Relaxed structures: GeSi2O6

In GeSi2O6, every Ge atom was replaced by Sn or Hf. Each began in the structure of GeSi2O6, and the atoms and the lattice relaxed within its symmetry.

SnSi2O6 (C2), held on the lattice of GeSi2O6, relaxed in PBEsol (VASP):
{"group": "C2", "cell": {"a": 8.666, "b": 4.931, "c": 5.511, "beta": 90.64}, "sites": [["O", "4c", 0.0495, 0.3128, 0.233], ["O", "4c", 0.1633, 0.7843, 0.6183], ["O", "4c", 0.2196, 0.9035, 0.079], ["Si", "4c", 0.2212, 0.224, 0.1521], ["Sn", "2b", 0, 0.5508, 0.5]]}
